Relaxed structures: Al3NP2

Hydrostatic pressure was applied to Al3NP2. The atoms and the lattice relaxed at each pressure.

Al3NP2 (Imm2), relaxed in HSE06 (VASP):
{"group": "Imm2", "cell": {"a": 3.586, "b": 10.902, "c": 5.039}, "sites": [["Al", "2a", 0, 0, 0.0593], ["Al", "4d", 0, 0.3567, 0.9659], ["N", "2b", 0, 0.5, 0.7506], ["P", "4d", 0, 0.163, 0.7542]]}

Al3NP2 (Imm2), relaxed in vdW-DF2 (VASP):
{"group": "Imm2", "cell": {"a": 3.665, "b": 11.075, "c": 5.151}, "sites": [["Al", "2a", 0, 0, 0.0541], ["Al", "4d", 0, 0.3559, 0.9687], ["N", "2b", 0, 0.5, 0.754], ["P", "4d", 0, 0.1634, 0.7523]]}

Al3NP2 (Imm2), relaxed in PBEsol+D3 (SIESTA):
{"group": "Imm2", "cell": {"a": 3.587, "b": 10.912, "c": 5.04}, "sites": [["Al", "2a", 0, 0, 0.0595], ["Al", "4d", 0, 0.3566, 0.9662], ["N", "2b", 0, 0.5, 0.7482], ["P", "4d", 0, 0.1632, 0.755]]}

Al3NP2 (Imm2), at 5 GPa, relaxed in HSE06 (VASP):
{"group": "Imm2", "cell": {"a": 3.537, "b": 10.781, "c": 4.963}, "sites": [["Al", "2a", 0, 0, 0.0608], ["Al", "4d", 0, 0.3565, 0.965], ["N", "2b", 0, 0.5, 0.7487], ["P", "4d", 0, 0.1629, 0.7552]]}

Al3NP2 (Imm2), at 5 GPa, relaxed in PBEsol (Quantum ESPRESSO):
{"group": "Imm2", "cell": {"a": 3.54, "b": 10.798, "c": 4.947}, "sites": [["Al", "2a", 0, 0, 0.938], ["Al", "4d", 0, 0.3565, 0.0353], ["N", "2b", 0, 0.5, 0.2529], ["P", "4d", 0, 0.1629, 0.2442]]}

Al3NP2 (Imm2), at 5 GPa, relaxed in r2SCAN (VASP):
{"group": "Imm2", "cell": {"a": 3.542, "b": 10.787, "c": 4.966}, "sites": [["Al", "2a", 0, 0, 0.9396], ["Al", "4d", 0, 0.3563, 0.0347], ["N", "2b", 0, 0.5, 0.251], ["P", "4d", 0, 0.1629, 0.245]]}

Al3NP2 (Imm2), at 5 GPa, relaxed in vdW-DF2 (VASP):
{"group": "Imm2", "cell": {"a": 3.602, "b": 10.92, "c": 5.066}, "sites": [["Al", "2a", 0, 0, 0.0558], ["Al", "4d", 0, 0.3557, 0.9678], ["N", "2b", 0, 0.5, 0.7517], ["P", "4d", 0, 0.1632, 0.7535]]}

Al3NP2 (Imm2), at 5 GPa, relaxed in PBEsol+D3 (SIESTA):
{"group": "Imm2", "cell": {"a": 3.536, "b": 10.791, "c": 4.96}, "sites": [["Al", "2a", 0, 0, 0.0608], ["Al", "4d", 0, 0.3565, 0.9653], ["N", "2b", 0, 0.5, 0.7463], ["P", "4d", 0, 0.1632, 0.7562]]}

Al3NP2 (Imm2), at 10 GPa, relaxed in HSE06 (VASP):
{"group": "Imm2", "cell": {"a": 3.496, "b": 10.682, "c": 4.895}, "sites": [["Al", "2a", 0, 0, 0.9379], ["Al", "4d", 0, 0.3564, 0.0358], ["N", "2b", 0, 0.5, 0.2529], ["P", "4d", 0, 0.1629, 0.2438]]}

Al3NP2 (Imm2), at 10 GPa, relaxed in PBEsol (Quantum ESPRESSO):
{"group": "Imm2", "cell": {"a": 3.5, "b": 10.701, "c": 4.87}, "sites": [["Al", "2a", 0, 0, 0.0634], ["Al", "4d", 0, 0.3564, 0.9637], ["N", "2b", 0, 0.5, 0.7454], ["P", "4d", 0, 0.1629, 0.7569]]}

Al3NP2 (Imm2), at 10 GPa, relaxed in r2SCAN (VASP):
{"group": "Imm2", "cell": {"a": 3.501, "b": 10.686, "c": 4.898}, "sites": [["Al", "2a", 0, 0, 0.0617], ["Al", "4d", 0, 0.3562, 0.9645], ["N", "2b", 0, 0.5, 0.7474], ["P", "4d", 0, 0.1628, 0.7559]]}

Al3NP2 (Imm2), at 10 GPa, relaxed in vdW-DF2 (VASP):
{"group": "Imm2", "cell": {"a": 3.551, "b": 10.795, "c": 4.994}, "sites": [["Al", "2a", 0, 0, 0.0572], ["Al", "4d", 0, 0.3556, 0.967], ["N", "2b", 0, 0.5, 0.7498], ["P", "4d", 0, 0.1631, 0.7545]]}

Al3NP2 (Imm2), at 10 GPa, relaxed in PBEsol+D3 (SIESTA):
{"group": "Imm2", "cell": {"a": 3.495, "b": 10.696, "c": 4.884}, "sites": [["Al", "2a", 0, 0, 0.9381], ["Al", "4d", 0, 0.3566, 0.0356], ["N", "2b", 0, 0.5, 0.2553], ["P", "4d", 0, 0.1632, 0.2427]]}

Al3NP2 (Imm2), at 15 GPa, relaxed in HSE06 (VASP):
{"group": "Imm2", "cell": {"a": 3.461, "b": 10.601, "c": 4.829}, "sites": [["Al", "2a", 0, 0, 0.0633], ["Al", "4d", 0, 0.3564, 0.9634], ["N", "2b", 0, 0.5, 0.7458], ["P", "4d", 0, 0.1628, 0.7571]]}

Al3NP2 (Imm2), at 15 GPa, relaxed in PBEsol (Quantum ESPRESSO):
{"group": "Imm2", "cell": {"a": 3.464, "b": 10.63, "c": 4.795}, "sites": [["Al", "2a", 0, 0, 0.0647], ["Al", "4d", 0, 0.3564, 0.9625], ["N", "2b", 0, 0.5, 0.7439], ["P", "4d", 0, 0.1629, 0.7582]]}

Al3NP2 (Imm2), at 15 GPa, relaxed in r2SCAN (VASP):
{"group": "Imm2", "cell": {"a": 3.466, "b": 10.602, "c": 4.834}, "sites": [["Al", "2a", 0, 0, 0.9372], ["Al", "4d", 0, 0.3562, 0.0363], ["N", "2b", 0, 0.5, 0.2539], ["P", "4d", 0, 0.1628, 0.2432]]}

Al3NP2 (Imm2), at 15 GPa, relaxed in vdW-DF2 (VASP):
{"group": "Imm2", "cell": {"a": 3.508, "b": 10.689, "c": 4.93}, "sites": [["Al", "2a", 0, 0, 0.0584], ["Al", "4d", 0, 0.3555, 0.9663], ["N", "2b", 0, 0.5, 0.7483], ["P", "4d", 0, 0.163, 0.7554]]}

Al3NP2 (Imm2), at 15 GPa, relaxed in PBEsol+D3 (SIESTA):
{"group": "Imm2", "cell": {"a": 3.456, "b": 10.627, "c": 4.813}, "sites": [["Al", "2a", 0, 0, 0.063], ["Al", "4d", 0, 0.3566, 0.9631], ["N", "2b", 0, 0.5, 0.7434], ["P", "4d", 0, 0.1632, 0.7587]]}

Al3NP2 (Imm2), at 20 GPa, relaxed in HSE06 (VASP):
{"group": "Imm2", "cell": {"a": 3.433, "b": 10.536, "c": 4.764}, "sites": [["Al", "2a", 0, 0, 0.9356], ["Al", "4d", 0, 0.3564, 0.0375], ["N", "2b", 0, 0.5, 0.2554], ["P", "4d", 0, 0.1628, 0.242]]}

Al3NP2 (Imm2), at 20 GPa, relaxed in PBEsol (Quantum ESPRESSO):
{"group": "Imm2", "cell": {"a": 3.431, "b": 10.585, "c": 4.72}, "sites": [["Al", "2a", 0, 0, 0.0658], ["Al", "4d", 0, 0.3564, 0.9609], ["N", "2b", 0, 0.5, 0.7428], ["P", "4d", 0, 0.1629, 0.7598]]}

Al3NP2 (Imm2), at 20 GPa, relaxed in r2SCAN (VASP):
{"group": "Imm2", "cell": {"a": 3.437, "b": 10.534, "c": 4.771}, "sites": [["Al", "2a", 0, 0, 0.064], ["Al", "4d", 0, 0.3561, 0.9629], ["N", "2b", 0, 0.5, 0.7449], ["P", "4d", 0, 0.1627, 0.7576]]}

Al3NP2 (Imm2), at 20 GPa, relaxed in vdW-DF2 (VASP):
{"group": "Imm2", "cell": {"a": 3.472, "b": 10.599, "c": 4.871}, "sites": [["Al", "2a", 0, 0, 0.0594], ["Al", "4d", 0, 0.3555, 0.9656], ["N", "2b", 0, 0.5, 0.7471], ["P", "4d", 0, 0.163, 0.7561]]}

Al3NP2 (Imm2), at 20 GPa, relaxed in PBEsol+D3 (SIESTA):
{"group": "Imm2", "cell": {"a": 3.426, "b": 10.588, "c": 4.733}, "sites": [["Al", "2a", 0, 0, 0.936], ["Al", "4d", 0, 0.3567, 0.0383], ["N", "2b", 0, 0.5, 0.2578], ["P", "4d", 0, 0.1634, 0.2398]]}
